YAg8 (I4/mmm)

The starting structure is a calculated one from the Alexandria database (agm003266651).

How was it computed?
We optimised the atoms and lattice with plane-wave r2SCAN in our DFT code, keeping the symmetry. We then ran the hybrid HISS (our DFT code) on the result. For comparison we relaxed it with PBEsol (our DFT code) and the machine-learned potential PET-MAD-S 1.6.

Computing times, on virtual CPUs of a shared AMD EPYC server
Method | k-points | One run
r2SCAN (our DFT code) | 8×8×8 | 73 s on 1 CPU
r2SCAN (VASP) | 8×8×8 | not given
PBEsol (our DFT code) | 8×8×8 | 50 s on 1 CPU
r2SCAN-L (VASP) | 8×8×8 | not given
r2SCAN+D3(BJ) (our DFT code) | 8×8×8 | 98 s on 1 CPU
HSE06 (our DFT code) | 8×8×8 | 62 s on 16 CPUs
HISS (our DFT code) | 8×8×8 | 45 s on 16 CPUs
PET-MAD-S 1.6 | n/a | under 1 s on 1 CPU
One run is the wall time to compute the 9-atom cell from scratch, at fixed geometry with those k-points, plus any analysis of its bands, orbitals and charges, which differs between methods.

HISS tends to make a metal's bands too wide and its moments too large, so a GGA is often nearer to measurement. HISS is a doubly range-separated hybrid on PBE, with exact exchange only at middle range. The density of states is a broadened average over interpolated bands, and can be 20% or more from the value at the Fermi level itself.

Where are the atoms?
The crystal is tetragonal (I4/mmm). Its primitive cell in POSCAR format:
YAg8
1.0
-4.4337 4.4337 2.1288
4.4337 -4.4337 2.1288
4.4337 4.4337 -2.1288
Y Ag
1 8
Direct
0 0 0
0.3274 0.3274 0.6549
0.6726 0.6726 0.3451
0.3274 0.6726 0
0.6726 0.3274 0
0 0.3386 0.3386
0 0.6614 0.6614
0.3386 0 0.3386
0.6614 0 0.6614

What does the calculation predict?
Formation energy (eV/atom): r2SCAN gives −0.050, PBEsol gives −0.066, PET-MAD-S 1.6 gives −0.075
Volume per atom (Å³): r2SCAN gives 18.60, PBEsol gives 17.89, PET-MAD-S 1.6 gives 18.60
Bulk modulus (GPa): PBEsol gives 103, PET-MAD-S 1.6 gives 84
Density of states at E_F (states/eV per atom): r2SCAN gives 0.39, PBEsol gives 0.41, HISS gives 0.31
Highest phonon at Γ (cm⁻¹): PBEsol gives 172, PET-MAD-S 1.6 gives 171

It has no band gap in r2SCAN. It has none in HSE06 or HISS either.

What is known of its stability?
At 0 K, PBEsol finds no imaginary vibration at the zone centre.